Relaxed structures: Hf2Ni2GaBi

In Hf2Ni2GaBi, one Bi atom in 4 was replaced by As or Se. All runs used one cell of 24 atoms, in which the atoms and the lattice relaxed.

Hf2Ni2GaBi (Fdd2), relaxed in PBEsol:
{"group": "Fdd2", "cell": {"a": 8.492, "b": 8.506, "c": 11.948}, "sites": [["Bi", "8a", 0, 0, 0.7501], ["Ga", "8a", 0, 0, 0.25], ["Hf", "8a", 0, 0, 0.0085], ["Hf", "8a", 0, 0, 0.4915], ["Ni", "16b", 0.0042, 0.2457, 0.375]]}

Hf2Ni2GaBi (Fdd2), relaxed in r2SCAN:
{"group": "Fdd2", "cell": {"a": 8.537, "b": 8.549, "c": 12.018}, "sites": [["Bi", "8a", 0, 0, 0.75], ["Ga", "8a", 0, 0, 0.25], ["Hf", "8a", 0, 0, 0.0091], ["Hf", "8a", 0, 0, 0.4909], ["Ni", "16b", 0.0042, 0.2457, 0.375]]}

Hf2Ni2GaBi (started in Fdd2), relaxed in HISS+SOC:
{"group": "I-42d", "cell": {"a": 6.009, "c": 11.985}, "sites": [["Bi", "4b", 0, 0, 0.5], ["Ga", "4a", 0, 0, 0], ["Hf", "8c", 0, 0, 0.2407], ["Ni", "8d", 0.2439, 0.75, 0.125]]}

As substituting for Bi in Hf2Ni2GaBi (Fdd2), 1 in 4, relaxed in PBEsol:
24
Lattice="-2.9751 2.9751 -5.9393 2.9751 -2.9751 -5.9393 -5.9575 -5.9576 0" pbc="T T T"
Hf -5.898 -5.944 -9.005
Ga -0.002 -2.977 -8.89
Bi -2.977 -0.002 -8.899
Hf -2.974 -3.041 -8.816
Ni -4.426 -4.478 -7.469
Ni -1.498 -1.544 -7.418
Hf -5.956 -2.981 -6.024
Hf -0.002 -2.977 -6.02
Ga -2.979 -8.923 -5.94
Hf -2.981 -5.956 -5.902
Bi -0.005 -5.95 -5.94
Ga -2.982 -2.988 -5.94
Bi 0.002 -0.004 -5.94
Hf -2.977 -0.002 -5.809
Ni -4.411 -7.44 -4.45
Ni -1.55 -4.472 -4.45
Ni -7.427 -4.413 -4.419
Ni -4.484 -1.548 -4.419
Hf -3.038 -2.992 -3.065
Ga -2.981 -5.956 -2.985
As -5.956 -2.981 -2.977
Hf -5.962 -5.895 -2.876
Ni -4.51 -4.459 -1.53
Ni -1.481 -1.434 -1.479

As substituting for Bi in Hf2Ni2GaBi (Fdd2), 1 in 4, relaxed in r2SCAN:
24
Lattice="-2.9902 2.9903 -5.9734 2.9902 -2.9903 -5.9734 -5.9869 -5.9871 0" pbc="T T T"
Hf -5.926 -5.972 -9.063
Bi -2.992 -0.002 -8.95
Hf -2.988 -3.058 -8.859
Ga -0.002 -2.992 -8.939
Ni -4.449 -4.499 -7.511
Ni -1.505 -1.552 -7.46
Hf -5.985 -2.995 -6.066
Hf -0.002 -2.992 -6.061
Ga -2.994 -8.967 -5.974
Bi -0.005 -5.98 -5.974
Ga -2.996 -3.004 -5.974
Bi 0.002 -0.004 -5.974
Hf -2.995 -5.985 -5.929
Hf -2.992 -0.002 -5.837
Ni -4.432 -7.477 -4.476
Ni -1.558 -4.494 -4.476
Ni -7.466 -4.436 -4.446
Ni -4.505 -1.554 -4.446
Hf -3.054 -3.008 -3.09
Ga -2.995 -5.985 -3.005
As -5.985 -2.995 -2.994
Hf -5.992 -5.923 -2.886
Ni -4.531 -4.482 -1.538
Ni -1.488 -1.441 -1.487

As substituting for Bi in Hf2Ni2GaBi (Fdd2), 1 in 4, relaxed in HISS+SOC:
24
Lattice="-2.977 2.977 -5.9581 2.977 -2.977 -5.9581 -5.9527 -5.9528 0" pbc="T T T"
Hf -5.894 -5.94 -9.043
Ga 0 -2.977 -8.919
Bi -2.977 0 -8.928
Hf -2.973 -3.038 -8.834
Ni -4.422 -4.488 -7.493
Ni -1.495 -1.529 -7.442
Hf -5.953 -2.976 -6.053
Ga -2.973 -8.92 -5.958
Bi -0.002 -5.951 -5.958
Ga -2.979 -2.986 -5.958
Hf 0 -2.977 -6.048
Bi 0.002 -0.003 -5.958
Hf -2.976 -5.953 -5.907
Hf -2.977 0 -5.824
Ni -4.419 -7.436 -4.464
Ni -1.533 -4.47 -4.464
Ni -7.411 -4.407 -4.432
Ni -4.495 -1.545 -4.432
Hf -3.035 -2.989 -3.085
Ga -2.976 -5.953 -2.995
As -5.953 -2.976 -2.985
Hf -5.956 -5.891 -2.876
Ni -4.507 -4.442 -1.535
Ni -1.482 -1.447 -1.484

Se substituting for Bi in Hf2Ni2GaBi (Fdd2), 1 in 4, relaxed in PBEsol:
24
Lattice="-2.9774 2.9762 -5.9499 2.9774 -2.9762 -5.9499 -5.9619 -5.9595 0" pbc="T T T"
Hf -5.925 -5.947 -9.023
Ga -0.002 -2.978 -8.893
Bi -2.979 -0.002 -8.91
Hf -2.97 -3.021 -8.829
Ni -4.434 -4.474 -7.483
Ni -1.501 -1.543 -7.431
Hf -5.96 -2.982 -6.084
Hf -0.002 -2.978 -6.026
Ga -2.986 -8.922 -5.948
Hf -2.983 -5.958 -5.887
Bi -0.007 -5.95 -5.948
Ga -2.979 -2.994 -5.948
Bi 0.004 -0.006 -5.948
Hf -2.979 -0.002 -5.807
Ni -4.417 -7.442 -4.45
Ni -1.549 -4.473 -4.45
Ni -7.437 -4.414 -4.435
Ni -4.483 -1.549 -4.435
Hf -3.017 -2.993 -3.073
Ga -2.983 -5.958 -3.006
Se -5.96 -2.982 -2.991
Hf -5.973 -5.918 -2.879
Ni -4.508 -4.466 -1.533
Ni -1.48 -1.437 -1.481

Se substituting for Bi in Hf2Ni2GaBi (Fdd2), 1 in 4, relaxed in r2SCAN:
24
Lattice="-2.9933 2.9923 -5.9858 2.9933 -2.9923 -5.9858 -5.9918 -5.9897 0" pbc="T T T"
Hf -5.957 -5.976 -9.084
Bi -2.995 -0.001 -8.964
Hf -2.984 -3.035 -8.875
Ga -0.001 -2.994 -8.945
Ni -4.46 -4.491 -7.524
Ni -1.509 -1.55 -7.475
Hf -5.991 -2.996 -6.131
Hf -0.001 -2.994 -6.068
Ga -3.002 -8.967 -5.984
Bi -0.008 -5.98 -5.984
Ga -2.993 -3.01 -5.984
Bi 0.005 -0.007 -5.984
Hf -2.997 -5.988 -5.912
Hf -2.995 -0.001 -5.836
Ni -4.439 -7.48 -4.477
Ni -1.556 -4.496 -4.477
Ni -7.48 -4.44 -4.466
Ni -4.501 -1.553 -4.466
Hf -3.031 -3.009 -3.098
Ga -2.997 -5.988 -3.027
Se -5.991 -2.996 -3.01
Hf -6.004 -5.95 -2.889
Ni -4.527 -4.493 -1.538
Ni -1.487 -1.445 -1.489
